Relaxed structures from a DFT study of W on Ga's site in GaAs (F-43m)

They can include metastable forms and reference structures, such as a clean host or a free molecule. Learned potentials proposed many of the starting structures, and made any amorphous part.

A periodic cell (As64Ga63W, atomic moments summing to 0.9 μB), relaxed in r2SCAN:
128
Lattice="-11.336 0 11.336 0 11.336 11.336 -11.336 11.336 0" pbc="T T T"
W 0 -0.001 0
Ga -5.667 5.666 0.005
Ga -8.491 8.494 0.002
Ga -5.667 2.833 2.836
Ga -0.02 2.844 2.847
Ga -8.501 5.665 2.835
Ga -2.835 5.668 2.836
Ga -11.316 8.488 2.846
Ga -5.668 8.499 2.837
As -4.251 4.25 4.252
As -7.086 7.082 4.252
As -9.914 9.919 4.256
As -12.759 12.748 4.256
Ga -5.669 0.001 5.669
Ga -8.502 2.833 5.668
Ga -2.836 2.833 5.669
Ga -11.332 5.667 5.668
Ga -5.669 5.667 5.668
Ga -0.005 5.667 5.669
Ga -14.17 8.503 5.669
Ga -8.501 8.5 5.669
Ga -2.836 8.499 5.668
Ga -11.336 11.334 5.668
Ga -5.669 11.331 5.668
Ga -8.502 14.167 5.669
As -7.086 4.25 7.084
As -9.919 7.085 7.086
As -4.251 7.083 7.085
As -12.753 9.918 7.086
As -7.086 9.916 7.085
As -15.587 12.752 7.086
As -9.919 12.751 7.086
As -12.754 15.585 7.086
Ga -11.318 2.843 8.49
Ga -5.67 2.833 8.501
Ga -14.169 5.666 8.506
Ga -8.502 5.667 8.501
Ga -2.836 5.665 8.501
Ga -16.997 8.5 8.502
Ga -11.336 8.501 8.502
Ga -5.669 8.499 8.5
Ga -0.02 8.488 8.491
Ga -14.17 11.336 8.502
Ga -8.502 11.335 8.502
Ga -2.846 11.337 8.495
Ga -11.336 14.169 8.502
Ga -5.675 14.169 8.502
Ga -8.502 17.003 8.505
As -9.916 4.254 9.92
As -12.752 7.084 9.919
As -7.087 7.084 9.918
As -15.585 9.918 9.92
As -9.92 9.918 9.918
As -4.258 9.916 9.916
As -18.416 12.751 9.917
As -12.752 12.752 9.919
As -7.088 12.751 9.92
As -15.588 15.585 9.918
As -9.919 15.585 9.92
As -12.758 18.414 9.921
Ga -11.337 5.667 11.336
Ga -5.67 5.666 11.332
Ga -14.169 8.501 11.337
Ga -8.504 8.501 11.335
Ga -2.846 8.494 11.335
Ga -17.004 11.334 11.337
Ga -11.336 11.335 11.336
Ga -5.669 11.334 11.336
Ga -19.829 14.173 11.335
Ga -14.171 14.169 11.335
Ga -8.502 14.169 11.337
Ga -2.844 14.174 11.338
Ga -11.337 17.001 11.336
As -21.27 12.747 12.749
As -12.738 21.257 12.747
As -12.758 4.254 12.752
As -15.586 7.085 12.755
As -9.92 7.084 12.753
As -18.415 9.916 12.757
As -12.753 9.918 12.754
As -7.088 9.918 12.752
As -15.585 12.751 12.752
As -9.92 12.752 12.753
As -4.256 12.751 12.755
As -18.415 15.587 12.755
As -12.753 15.585 12.753
As -7.085 15.585 12.755
As -15.596 18.417 12.755
As -9.914 18.414 12.751
Ga -8.504 5.666 14.167
Ga -11.337 8.501 14.171
Ga -5.676 8.5 14.17
Ga -19.828 11.337 14.177
Ga -14.171 11.334 14.171
Ga -8.503 11.336 14.17
Ga -16.998 14.169 14.171
Ga -11.337 14.169 14.171
Ga -14.171 17.003 14.167
Ga -14.18 22.666 14.176
As -12.754 7.085 15.587
As -15.587 9.917 15.587
As -9.92 9.918 15.587
As -18.413 12.755 15.591
As -12.753 12.751 15.587
As -7.086 12.753 15.587
As -21.254 15.586 15.589
As -15.585 15.588 15.588
As -9.918 15.585 15.587
As -18.425 18.417 15.588
As -12.755 18.419 15.588
As -15.596 21.25 15.591
Ga -8.503 8.503 17.003
Ga -11.338 11.334 17.004
Ga -14.171 14.167 17.003
Ga -17.005 17.003 17.004
As -12.759 9.919 18.417
As -9.914 12.748 18.416
As -15.596 12.755 18.416
As -18.424 15.588 18.42
As -12.755 15.585 18.42
As -21.254 18.419 18.421
As -15.584 18.417 18.42
As -18.413 21.249 18.418
Ga -19.829 22.666 19.833
As -12.739 12.746 21.26
As -15.594 15.587 21.253
As -18.413 18.416 21.253
As -21.271 21.257 21.263

A periodic cell (As27Ga26W, charge +2, net moment 1 μB), relaxed in HSE06:
54
Lattice="-8.502 0 8.502 0 8.502 8.502 -8.502 8.502 0" pbc="T T T"
Ga -2.851 2.864 0.057
Ga -5.625 5.636 0.051
Ga -5.673 2.852 2.845
Ga -2.84 5.668 2.842
Ga -2.873 0.065 2.868
Ga -0.058 2.874 2.87
Ga -8.456 5.652 2.858
Ga -5.643 8.476 2.864
As -4.249 4.253 4.253
As -7.084 7.094 4.265
As -9.906 9.911 4.272
Ga -5.633 0.065 5.636
Ga -8.446 2.879 5.629
Ga -0.052 5.644 5.636
Ga -2.855 8.475 5.64
Ga -2.826 2.849 5.658
Ga -11.328 5.684 5.681
Ga -5.663 5.667 5.659
Ga -8.494 8.498 5.689
Ga -5.674 11.326 5.687
As -7.093 4.275 7.09
As -9.918 7.092 7.089
As -4.267 7.094 7.079
As -12.728 9.922 7.088
As -7.084 9.919 7.09
As -9.911 12.74 7.094
Ga -5.65 2.862 8.444
Ga -2.878 5.635 8.447
Ga -8.502 5.693 8.503
Ga -11.323 8.501 8.505
Ga -5.679 8.503 8.499
Ga -8.5 11.32 8.503
W -8.487 16.922 8.512
As -9.911 4.276 9.916
As -12.737 7.094 9.925
As -7.083 7.093 9.916
As -15.614 9.879 9.87
As -9.918 9.92 9.915
As -4.274 9.924 9.917
As -12.765 12.745 9.925
As -7.091 12.742 9.913
As -9.976 15.595 9.914
Ga -5.677 5.681 11.323
Ga -8.508 8.5 11.315
Ga -11.33 11.326 11.316
As -9.919 7.095 12.738
As -7.097 9.913 12.734
As -9.941 12.755 12.748
As -12.75 9.947 12.755
As -15.566 12.75 12.756
As -12.754 15.581 12.754
As -12.739 12.745 15.579
As -15.541 15.586 15.582
As -9.88 9.857 15.66

A periodic cell (As27Ga26W, charge +1, net moment 2 μB), relaxed in HSE06:
54
Lattice="-8.502 0 8.502 0 8.502 8.502 -8.502 8.502 0" pbc="T T T"
Ga -2.838 2.845 0.033
Ga -5.64 5.648 0.031
Ga -5.668 2.842 2.837
Ga -0.03 2.848 2.839
Ga -2.838 5.673 2.84
Ga -5.655 8.5 2.846
Ga -2.853 0.045 2.853
Ga -8.477 5.649 2.861
As -4.25 4.254 4.252
As -7.081 7.095 4.255
As -9.913 9.922 4.263
Ga -5.648 0.045 5.648
Ga -0.029 5.652 5.643
Ga -8.476 2.845 5.665
Ga -2.833 2.842 5.666
Ga -11.33 5.674 5.675
Ga -5.665 5.673 5.662
Ga -8.5 8.502 5.675
Ga -2.844 8.5 5.659
Ga -5.676 11.335 5.676
As -7.085 4.268 7.083
As -9.917 7.089 7.086
As -4.258 7.095 7.079
As -12.738 9.922 7.088
As -7.086 9.921 7.087
As -9.915 12.748 7.087
Ga -5.661 2.848 8.466
Ga -8.502 5.678 8.502
Ga -2.861 5.651 8.467
Ga -11.328 8.502 8.504
Ga -5.675 8.502 8.501
Ga -8.501 11.331 8.503
W -8.494 16.93 8.509
As -9.919 4.268 9.921
As -12.746 7.094 9.925
As -7.086 7.089 9.919
As -15.608 9.914 9.893
As -9.916 9.921 9.918
As -4.264 9.924 9.916
As -12.76 12.746 9.919
As -7.087 12.749 9.919
As -9.947 15.569 9.941
Ga -5.674 5.674 11.329
Ga -8.503 8.503 11.33
Ga -11.328 11.335 11.327
As -9.923 7.095 12.749
As -7.09 9.924 12.743
As -15.585 12.746 12.747
As -12.751 9.941 12.755
As -9.921 12.745 12.762
As -12.752 15.59 12.754
As -9.89 9.904 15.621
As -12.743 12.744 15.586
As -15.559 15.568 15.564

A periodic cell (As27Ga26W, net moment 1 μB), relaxed in HSE06:
54
Lattice="-8.502 0 8.502 0 8.502 8.502 -8.502 8.502 0" pbc="T T T"
Ga -5.67 2.835 2.835
Ga -0.025 2.852 2.841
Ga -8.486 5.666 2.836
As -4.253 4.257 4.249
As -7.08 7.097 4.246
As -9.922 9.92 4.249
Ga -5.678 0.003 5.674
Ga -2.837 2.836 5.662
Ga -8.489 2.851 5.657
Ga -11.337 5.679 5.663
Ga -5.669 5.678 5.665
Ga -0.025 5.664 5.658
Ga -8.502 8.508 5.664
Ga -5.674 11.348 5.673
As -7.083 4.264 7.082
As -9.921 7.094 7.082
As -4.253 7.094 7.08
As -12.755 9.927 7.08
As -7.086 9.925 7.085
As -9.927 12.754 7.085
Ga -11.332 2.833 8.501
Ga -5.68 2.831 8.495
Ga -14.158 5.66 8.5
Ga -8.505 5.677 8.498
Ga -2.848 5.663 8.498
Ga -11.342 8.509 8.497
Ga -5.667 8.508 8.501
Ga -8.504 11.344 8.5
W -8.497 16.996 8.498
As -9.927 4.266 9.915
As -12.754 7.093 9.918
As -7.088 7.094 9.917
As -15.614 9.914 9.925
As -9.921 9.925 9.914
As -4.252 9.927 9.919
As -12.771 12.75 9.911
As -7.08 12.754 9.916
As -9.908 15.587 9.897
Ga -11.341 5.679 11.334
Ga -5.671 5.679 11.334
Ga -14.158 8.518 11.342
Ga -8.507 8.509 11.335
Ga -2.831 8.504 11.326
Ga -11.335 11.348 11.323
As -12.755 9.953 12.749
As -9.919 12.76 12.748
As -9.929 7.098 12.752
As -7.087 9.923 12.752
As -15.591 12.76 12.75
As -12.757 15.608 12.752
Ga -11.352 8.519 14.159
As -9.9 9.912 15.582
As -12.74 12.751 15.586
As -15.602 15.577 15.601

A periodic cell (As27Ga26W, charge -1), relaxed in HSE06:
54
Lattice="-8.502 0 8.502 0 8.502 8.502 -8.502 8.502 0" pbc="T T T"
Ga -5.659 2.831 2.827
As -4.242 4.258 4.244
As -7.076 7.091 4.237
As -9.915 9.927 4.234
Ga -8.496 8.511 5.648
Ga -8.505 2.844 5.66
Ga -5.66 5.685 5.661
Ga -11.328 11.334 5.661
As -7.072 4.265 7.071
As -9.914 7.095 7.075
As -4.236 7.092 7.078
As -12.755 9.927 7.073
As -7.075 9.924 7.076
As -9.914 12.757 7.074
W -8.504 0.046 8.493
Ga -11.324 2.838 8.486
Ga -5.664 2.839 8.504
Ga -8.495 5.674 8.493
Ga -11.34 8.513 8.491
Ga -5.649 8.511 8.498
Ga -8.493 11.348 8.493
Ga -11.312 14.179 8.507
As -9.915 4.265 9.917
As -12.752 7.091 9.909
As -7.077 7.096 9.915
As -15.582 9.911 9.905
As -9.911 9.927 9.911
As -4.232 9.926 9.917
As -12.749 12.765 9.902
As -7.072 12.756 9.917
As -9.855 15.606 9.864
Ga -11.328 5.685 11.328
Ga -14.155 8.523 11.334
Ga -8.493 8.514 11.341
Ga -16.985 11.338 11.322
Ga -11.328 11.356 11.323
Ga -14.153 14.184 11.335
Ga -8.508 14.174 11.32
Ga -11.297 16.98 11.301
As -12.747 9.954 12.744
As -15.587 12.764 12.738
As -9.911 12.764 12.748
As -12.744 15.631 12.744
As -9.909 7.091 12.753
As -7.072 9.928 12.757
Ga -11.338 8.524 14.151
Ga -14.168 11.357 14.163
Ga -16.98 14.178 14.177
Ga -11.339 14.184 14.153
Ga -14.189 16.981 14.19
As -9.913 9.922 15.571
As -12.739 12.76 15.583
As -15.629 15.612 15.635
Ga -14.173 14.174 16.981

A periodic cell (As27Ga26W, charge +3), relaxed in HSE06:
54
Lattice="-8.502 0 8.502 0 8.502 8.502 -8.502 8.502 0" pbc="T T T"
Ga -2.899 2.906 0.09
Ga -5.623 5.631 0.073
Ga -5.661 2.853 2.841
Ga -2.849 5.664 2.85
Ga -2.884 0.084 2.886
Ga -0.08 2.894 2.889
Ga -8.436 5.628 2.88
Ga -5.622 8.447 2.881
As -4.246 4.243 4.255
As -7.085 7.09 4.274
As -9.903 9.905 4.28
Ga -5.612 0.087 5.612
Ga -8.42 2.901 5.607
Ga -0.071 5.627 5.619
Ga -2.892 8.442 5.613
Ga -2.833 2.846 5.662
Ga -11.323 5.691 5.683
Ga -5.655 5.662 5.65
Ga -8.493 8.493 5.696
Ga -5.693 11.332 5.689
As -7.09 4.282 7.092
As -9.914 7.09 7.09
As -4.277 7.089 7.087
As -12.72 9.907 7.095
As -7.087 9.916 7.088
As -9.906 12.727 7.096
Ga -5.611 2.894 8.415
Ga -2.882 5.624 8.427
Ga -8.501 5.696 8.503
Ga -11.309 8.496 8.51
Ga -5.694 8.496 8.496
Ga -8.499 11.307 8.504
W -8.486 16.922 8.518
As -15.649 9.892 9.847
As -9.911 4.283 9.915
As -12.728 7.092 9.92
As -7.089 7.091 9.916
As -9.916 9.918 9.918
As -4.28 9.908 9.912
As -7.093 12.729 9.912
As -12.757 12.753 9.938
As -9.948 15.59 9.932
Ga -5.683 5.687 11.319
Ga -8.508 8.498 11.31
Ga -11.318 11.331 11.312
As -9.917 7.093 12.73
As -7.094 9.909 12.725
As -12.755 9.973 12.753
As -15.565 12.756 12.75
As -9.948 12.755 12.755
As -12.752 15.57 12.751
As -12.753 12.757 15.562
As -15.565 15.595 15.562
As -9.833 9.862 15.686

A periodic cell (As27Ga26W, charge -3), relaxed in HSE06:
54
Lattice="-8.502 0 8.502 0 8.502 8.502 -8.502 8.502 0" pbc="T T T"
As -4.237 4.248 4.25
As -7.067 7.083 4.226
As -9.914 9.924 4.234
Ga -2.839 8.421 5.642
Ga -8.484 8.506 5.641
Ga -5.665 5.668 5.676
Ga -11.316 11.326 5.677
As -7.059 4.229 7.093
As -4.228 7.045 7.108
As -9.908 7.088 7.079
As -12.761 9.923 7.077
As -7.064 9.924 7.08
As -9.91 12.765 7.077
Ga -8.491 5.655 8.497
Ga -11.347 8.507 8.502
Ga -5.637 8.503 8.497
Ga -8.481 11.364 8.505
Ga -14.176 11.285 8.573
Ga -11.243 14.206 8.581
As -9.724 15.717 9.767
As -9.896 4.231 9.928
As -12.765 7.086 9.918
As -7.064 7.079 9.922
As -15.634 9.797 9.867
As -9.906 9.924 9.922
As -4.216 9.909 9.928
As -12.737 12.76 9.909
As -7.056 12.774 9.932
Ga -11.317 5.67 11.319
Ga -8.489 8.504 11.348
Ga -14.167 8.556 11.326
Ga -16.923 11.288 11.321
Ga -5.656 11.315 11.328
Ga -8.541 14.221 11.276
Ga -11.242 16.923 11.273
Ga -11.334 11.346 11.359
Ga -14.13 14.16 11.357
As -9.911 12.793 12.73
As -12.743 15.646 12.748
As -9.879 7.044 12.755
As -12.73 9.907 12.757
As -7.057 9.91 12.767
As -15.575 12.759 12.751
Ga -8.492 11.366 14.121
Ga -11.344 14.172 14.147
Ga -14.127 11.346 14.155
Ga -16.91 14.203 14.241
Ga -14.222 16.922 14.248
As -10.099 10.048 15.378
As -12.76 12.795 15.584
As -15.738 15.72 15.763
W -8.659 8.767 16.84
Ga -14.222 14.226 16.946
Ga -11.363 11.365 16.991

A periodic cell (As27Ga26W, charge -2, net moment 1 μB), relaxed in HSE06:
54
Lattice="-8.502 0 8.502 0 8.502 8.502 -8.502 8.502 0" pbc="T T T"
As -4.243 4.25 4.249
As -7.083 7.079 4.237
As -9.921 9.919 4.232
Ga -8.496 8.509 5.649
Ga -2.845 8.492 5.646
Ga -5.667 5.674 5.672
Ga -11.328 11.323 5.67
As -7.074 4.242 7.081
As -9.916 7.089 7.079
As -4.232 7.072 7.093
As -12.767 9.918 7.075
As -7.075 9.926 7.08
As -9.92 12.761 7.075
W -8.53 0.164 8.468
Ga -8.498 5.66 8.498
Ga -11.347 8.508 8.498
Ga -5.646 8.508 8.499
Ga -14.17 11.317 8.535
Ga -8.494 11.357 8.5
Ga -11.283 14.192 8.544
As -9.784 15.649 9.809
As -9.915 4.242 9.922
As -12.76 7.08 9.911
As -7.075 7.087 9.918
As -15.562 9.876 9.944
As -9.915 9.926 9.918
As -4.227 9.917 9.926
As -12.751 12.766 9.905
As -7.07 12.764 9.925
Ga -11.325 5.676 11.326
Ga -14.15 8.51 11.35
Ga -8.496 8.507 11.346
Ga -16.964 11.321 11.334
Ga -5.664 11.323 11.329
Ga -11.339 11.354 11.341
Ga -14.147 14.175 11.347
Ga -8.532 14.189 11.3
Ga -11.271 16.941 11.279
As -15.586 12.767 12.747
As -9.918 12.773 12.75
As -12.751 15.645 12.748
As -9.902 7.072 12.761
As -12.743 9.932 12.753
As -7.069 9.916 12.765
Ga -8.519 11.342 14.148
Ga -11.35 14.18 14.149
Ga -14.154 11.354 14.159
Ga -16.955 14.19 14.21
Ga -14.222 16.94 14.226
As -9.978 9.941 15.511
As -12.749 12.774 15.585
As -15.697 15.65 15.708
Ga -11.344 11.34 16.974
Ga -14.203 14.194 16.963

A periodic cell (As27Ga26W, charge -1), relaxed in HSE06:
54
Lattice="-8.502 0 8.502 0 8.502 8.502 -8.502 8.502 0" pbc="T T T"
Ga -5.637 8.495 2.866
Ga -8.497 11.331 2.851
As -9.927 9.908 4.242
As -4.249 4.246 4.253
As -7.082 7.077 4.251
Ga -2.861 8.487 5.642
Ga -5.673 5.661 5.677
Ga -8.498 8.504 5.661
Ga -11.334 11.321 5.668
Ga -8.491 14.18 5.691
As -7.086 4.235 7.091
As -9.92 7.086 7.083
As -4.246 7.073 7.091
As -12.762 9.91 7.075
As -7.081 9.921 7.087
As -9.923 12.752 7.081
W -8.514 0.165 8.486
Ga -8.503 5.663 8.501
Ga -11.344 8.504 8.503
Ga -5.659 8.503 8.504
Ga -14.162 11.319 8.515
Ga -8.499 11.348 8.504
Ga -2.854 11.33 8.492
Ga -11.306 14.181 8.523
As -9.81 15.615 9.826
As -9.917 4.235 9.915
As -12.756 7.077 9.918
As -7.082 7.084 9.922
As -9.919 9.922 9.921
As -4.239 9.908 9.933
As -12.755 12.76 9.913
As -7.075 12.754 9.93
As -15.541 9.899 9.985
Ga -11.331 5.662 11.327
Ga -8.502 8.503 11.343
Ga -11.338 11.345 11.34
Ga -5.667 11.32 11.339
Ga -14.158 14.173 11.346
Ga -8.511 14.18 11.318
Ga -11.285 16.942 11.291
As -9.917 7.075 12.754
As -12.747 9.93 12.758
As -7.073 9.906 12.764
As -15.588 12.763 12.755
As -9.92 12.768 12.751
As -12.754 15.624 12.753
Ga -8.505 11.339 14.143
Ga -14.163 11.344 14.169
Ga -11.347 14.176 14.159
Ga -14.216 16.944 14.22
As -9.985 9.937 15.503
As -12.751 12.766 15.589
As -15.685 15.611 15.687
Ga -14.193 14.18 16.988

A periodic cell (As27Ga26W, charge +2, net moment 1 μB), relaxed in DD-RSH-CAM:
54
Lattice="-8.502 0 8.502 0 8.502 8.502 -8.502 8.502 0" pbc="T T T"
Ga -5.627 5.637 0.049
Ga -2.846 2.864 0.054
Ga -5.674 2.851 2.845
Ga -2.841 5.669 2.841
Ga -2.87 0.064 2.867
Ga -0.053 2.871 2.865
Ga -8.459 5.655 2.855
Ga -5.646 8.48 2.863
As -4.249 4.253 4.253
As -7.084 7.093 4.264
As -9.904 9.911 4.271
Ga -5.635 0.063 5.638
Ga -8.453 2.875 5.634
Ga -0.048 5.647 5.639
Ga -2.851 8.48 5.641
Ga -2.825 2.848 5.659
Ga -11.328 5.684 5.681
Ga -5.662 5.668 5.66
Ga -8.494 8.498 5.689
Ga -5.675 11.327 5.687
As -7.094 4.275 7.089
As -9.919 7.092 7.089
As -4.263 7.097 7.078
As -12.73 9.921 7.09
As -7.085 9.919 7.09
As -9.909 12.741 7.094
Ga -5.654 2.861 8.447
Ga -2.876 5.636 8.449
Ga -8.502 5.694 8.503
Ga -11.324 8.501 8.506
Ga -5.678 8.503 8.498
Ga -8.5 11.32 8.503
W -8.486 16.916 8.513
As -9.91 4.277 9.916
As -12.74 7.096 9.925
As -7.082 7.093 9.916
As -15.618 9.873 9.865
As -9.917 9.919 9.915
As -4.272 9.924 9.915
As -12.766 12.745 9.926
As -7.092 12.743 9.913
As -9.973 15.599 9.911
Ga -5.677 5.681 11.324
Ga -8.508 8.499 11.315
Ga -11.33 11.327 11.315
As -9.919 7.095 12.739
As -7.1 9.913 12.735
As -9.941 12.754 12.748
As -12.75 9.949 12.755
As -15.567 12.75 12.756
As -12.754 15.582 12.754
As -12.738 12.744 15.579
As -15.544 15.589 15.585
As -9.875 9.85 15.666

A periodic cell (As27Ga26W, net moment 1 μB), relaxed in DD-RSH-CAM:
54
Lattice="-8.502 0 8.502 0 8.502 8.502 -8.502 8.502 0" pbc="T T T"
Ga -5.67 2.834 2.835
Ga -0.023 2.85 2.838
Ga -8.487 5.668 2.834
As -4.253 4.258 4.249
As -7.08 7.098 4.245
As -9.921 9.92 4.248
Ga -5.679 0.003 5.675
Ga -8.491 2.849 5.66
Ga -2.837 2.835 5.662
Ga -11.337 5.678 5.663
Ga -5.669 5.679 5.665
Ga -0.024 5.666 5.66
Ga -8.501 8.508 5.664
Ga -5.674 11.348 5.674
As -7.083 4.264 7.082
As -9.921 7.094 7.082
As -4.252 7.095 7.08
As -12.756 9.927 7.08
As -7.086 9.925 7.086
As -9.927 12.754 7.084
Ga -11.328 2.83 8.499
Ga -5.683 2.828 8.497
Ga -14.159 5.66 8.5
Ga -8.505 5.676 8.498
Ga -2.847 5.664 8.498
Ga -11.342 8.509 8.497
Ga -5.666 8.508 8.502
Ga -8.504 11.343 8.5
W -8.497 16.992 8.498
As -9.927 4.266 9.915
As -12.756 7.095 9.918
As -7.088 7.094 9.917
As -15.621 9.908 9.918
As -9.921 9.925 9.914
As -4.251 9.927 9.918
As -12.771 12.751 9.91
As -7.081 12.755 9.917
As -9.906 15.592 9.893
Ga -11.341 5.679 11.334
Ga -5.671 5.678 11.334
Ga -14.161 8.52 11.34
Ga -8.507 8.509 11.336
Ga -2.83 8.505 11.325
Ga -11.335 11.348 11.323
As -12.755 9.953 12.749
As -9.918 12.76 12.748
As -9.93 7.099 12.753
As -7.088 9.923 12.753
As -15.592 12.76 12.751
As -12.757 15.609 12.752
Ga -11.35 8.522 14.162
As -9.893 9.905 15.589
As -12.739 12.751 15.587
As -15.604 15.582 15.605

A periodic cell (As27Ga26W, charge -1), relaxed in DD-RSH-CAM:
54
Lattice="-8.502 0 8.502 0 8.502 8.502 -8.502 8.502 0" pbc="T T T"
Ga -5.657 2.831 2.829
As -4.242 4.261 4.244
As -7.075 7.093 4.238
As -9.914 9.929 4.234
Ga -8.496 8.512 5.648
Ga -2.828 2.833 5.658
Ga -5.661 5.682 5.663
As -7.074 4.262 7.074
As -9.912 7.096 7.076
As -4.236 7.093 7.077
As -12.753 9.929 7.073
As -7.076 9.923 7.077
As -9.915 12.754 7.072
W -8.496 0.023 8.491
Ga -8.495 5.674 8.494
Ga -11.339 8.512 8.491
Ga -5.649 8.512 8.497
Ga -14.164 11.341 8.505
Ga -8.494 11.347 8.494
Ga -11.312 14.18 8.504
As -9.913 4.261 9.914
As -12.749 7.092 9.912
As -7.077 7.097 9.912
As -15.591 9.912 9.9
As -9.911 9.924 9.912
As -4.233 9.927 9.916
As -12.747 12.768 9.904
As -7.071 12.753 9.917
As -9.863 15.61 9.87
Ga -11.325 5.682 11.326
Ga -5.653 5.682 11.334
Ga -14.158 8.525 11.331
Ga -8.492 8.512 11.34
Ga -16.984 11.341 11.327
Ga -11.327 11.355 11.322
Ga -8.504 14.175 11.318
Ga -11.304 16.984 11.307
As -12.747 9.953 12.742
As -15.583 12.768 12.743
As -9.912 12.768 12.745
As -12.746 15.625 12.745
As -9.912 7.093 12.752
As -7.073 9.929 12.755
Ga -11.336 8.527 14.155
Ga -8.506 11.346 14.161
Ga -14.167 11.354 14.163
Ga -16.985 14.179 14.176
Ga -11.338 14.185 14.154
Ga -14.184 16.986 14.186
As -9.906 9.92 15.581
As -12.745 12.765 15.581
As -15.622 15.61 15.625
Ga -11.328 11.343 16.985
Ga -14.173 14.176 16.986

A periodic cell (As27Ga26W, charge -2, net moment 1 μB), relaxed in DD-RSH-CAM:
54
Lattice="-8.502 0 8.502 0 8.502 8.502 -8.502 8.502 0" pbc="T T T"
As -4.245 4.253 4.249
As -7.08 7.079 4.239
As -9.921 9.921 4.233
Ga -8.495 8.508 5.649
Ga -5.668 5.671 5.676
Ga -11.332 11.323 5.666
As -7.076 4.237 7.084
As -9.915 7.091 7.08
As -4.233 7.074 7.092
As -12.766 9.92 7.076
As -7.075 9.925 7.08
As -9.922 12.756 7.073
W -8.531 0.146 8.468
Ga -8.498 5.659 8.497
Ga -11.347 8.508 8.498
Ga -5.647 8.508 8.499
Ga -14.166 11.319 8.538
Ga -8.494 11.355 8.5
Ga -11.282 14.193 8.54
As -9.794 15.651 9.817
As -9.911 4.237 9.919
As -12.759 7.081 9.914
As -7.078 7.089 9.916
As -15.567 9.875 9.939
As -9.915 9.925 9.918
As -4.226 9.917 9.923
As -12.745 12.77 9.908
As -7.068 12.758 9.928
Ga -11.322 5.671 11.324
Ga -14.152 8.511 11.348
Ga -8.496 8.508 11.347
Ga -16.962 11.322 11.337
Ga -5.66 11.321 11.332
Ga -11.338 11.351 11.34
Ga -14.149 14.177 11.345
Ga -8.527 14.192 11.299
Ga -11.276 16.945 11.285
As -9.919 12.779 12.742
As -12.75 15.638 12.748
As -9.904 7.073 12.759
As -12.744 9.93 12.752
As -7.07 9.918 12.765
As -15.583 12.771 12.752
Ga -11.346 8.492 14.148
Ga -8.522 11.344 14.145
Ga -14.155 11.352 14.16
Ga -16.959 14.191 14.21
Ga -11.348 14.181 14.151
Ga -14.216 16.944 14.22
As -9.976 9.941 15.513
As -12.755 12.78 15.584
As -15.689 15.652 15.699
Ga -11.347 11.342 16.972
Ga -14.204 14.196 16.968

A periodic cell (As27Ga26W, charge +3), relaxed in DD-RSH-CAM:
54
Lattice="-8.502 0 8.502 0 8.502 8.502 -8.502 8.502 0" pbc="T T T"
Ga -2.894 2.901 0.084
Ga -5.625 5.634 0.07
Ga -5.662 2.852 2.841
Ga -2.848 5.665 2.849
Ga -2.882 0.084 2.884
Ga -0.075 2.89 2.885
Ga -8.439 5.631 2.878
Ga -5.626 8.454 2.877
As -4.246 4.243 4.255
As -7.084 7.091 4.271
As -9.9 9.905 4.28
Ga -5.614 0.086 5.614
Ga -8.426 2.897 5.613
Ga -0.069 5.63 5.622
Ga -2.887 8.45 5.618
Ga -2.832 2.845 5.662
Ga -11.323 5.691 5.683
Ga -5.655 5.662 5.651
Ga -8.492 8.492 5.696
Ga -5.694 11.332 5.69
As -7.092 4.28 7.092
As -9.915 7.09 7.09
As -4.274 7.091 7.085
As -12.72 9.907 7.098
As -7.087 9.916 7.088
As -9.904 12.728 7.097
Ga -5.615 2.891 8.419
Ga -2.88 5.626 8.429
Ga -8.501 5.696 8.503
Ga -11.309 8.495 8.511
Ga -5.694 8.495 8.496
Ga -8.499 11.306 8.505
W -8.485 16.914 8.519
As -15.656 9.887 9.839
As -9.91 4.281 9.914
As -12.73 7.094 9.922
As -7.088 7.091 9.916
As -9.916 9.918 9.918
As -4.279 9.908 9.909
As -7.094 12.731 9.911
As -12.758 12.753 9.938
As -9.945 15.595 9.928
Ga -5.682 5.687 11.32
Ga -8.508 8.497 11.31
Ga -11.318 11.331 11.311
As -9.918 7.095 12.732
As -7.097 9.91 12.725
As -15.565 12.756 12.75
As -12.755 9.976 12.753
As -9.948 12.754 12.756
As -12.752 15.571 12.751
As -12.753 12.757 15.561
As -15.568 15.6 15.565
As -9.826 9.856 15.694

A periodic cell (As27Ga26W, charge -3), relaxed in DD-RSH-CAM:
54
Lattice="-8.502 0 8.502 0 8.502 8.502 -8.502 8.502 0" pbc="T T T"
As -4.237 4.249 4.25
As -7.065 7.083 4.225
As -9.914 9.925 4.232
Ga -8.486 2.865 5.62
Ga -2.838 8.411 5.643
Ga -8.484 8.506 5.64
Ga -5.666 5.667 5.678
Ga -11.318 11.326 5.676
As -7.056 4.228 7.096
As -4.229 7.041 7.113
As -9.908 7.089 7.08
As -12.763 9.923 7.076
As -7.064 9.925 7.08
As -9.911 12.767 7.077
Ga -8.49 5.654 8.497
Ga -11.348 8.507 8.502
Ga -5.637 8.503 8.498
Ga -8.481 11.366 8.505
Ga -14.179 11.281 8.578
Ga -11.24 14.207 8.584
As -9.719 15.721 9.762
As -9.893 4.23 9.931
As -12.766 7.086 9.92
As -7.064 7.08 9.922
As -15.642 9.787 9.86
As -9.907 9.925 9.921
As -4.214 9.907 9.93
As -12.736 12.76 9.909
As -7.054 12.773 9.934
Ga -11.315 5.669 11.319
Ga -8.489 8.503 11.348
Ga -14.169 8.559 11.324
Ga -16.919 11.285 11.318
Ga -5.653 11.312 11.331
Ga -8.54 14.224 11.274
Ga -11.239 16.921 11.272
Ga -11.333 11.346 11.361
Ga -14.13 14.161 11.356
As -9.908 12.796 12.73
As -12.743 15.648 12.748
As -9.875 7.04 12.754
As -12.728 9.904 12.759
As -7.054 9.907 12.769
As -15.574 12.759 12.752
Ga -11.344 14.173 14.148
Ga -14.125 11.345 14.156
Ga -16.907 14.203 14.243
Ga -14.225 16.919 14.251
As -10.113 10.059 15.364
As -12.761 12.797 15.588
As -15.744 15.724 15.768
W -8.673 8.778 16.826
Ga -14.224 14.229 16.946
Ga -11.362 11.365 16.996
